Relaxed structures: PbTiO2S

In PbTiO2S, every S atom was replaced by Se or Te. Each began in the structure of PbTiO2S, and the atoms and the lattice relaxed within its symmetry.

PbTiO2S (P4/mmm), unstable to distortion according to a learned potential, relaxed in PBE (GPAW):
{"group": "P4/mmm", "cell": {"a": 3.968, "c": 4.993}, "sites": [["O", "2e", 0, 0.5, 0.5], ["Pb", "1a", 0, 0, 0], ["S", "1c", 0.5, 0.5, 0], ["Ti", "1d", 0.5, 0.5, 0.5]]}

PbTiO2Se (P4/mmm), held on the lattice of PbTiO2S, relaxed in PBE (GPAW):
{"group": "P4/mmm", "cell": {"a": 3.968, "c": 4.993}, "sites": [["O", "2e", 0, 0.5, 0.5], ["Pb", "1a", 0, 0, 0], ["Se", "1c", 0.5, 0.5, 0], ["Ti", "1d", 0.5, 0.5, 0.5]]}
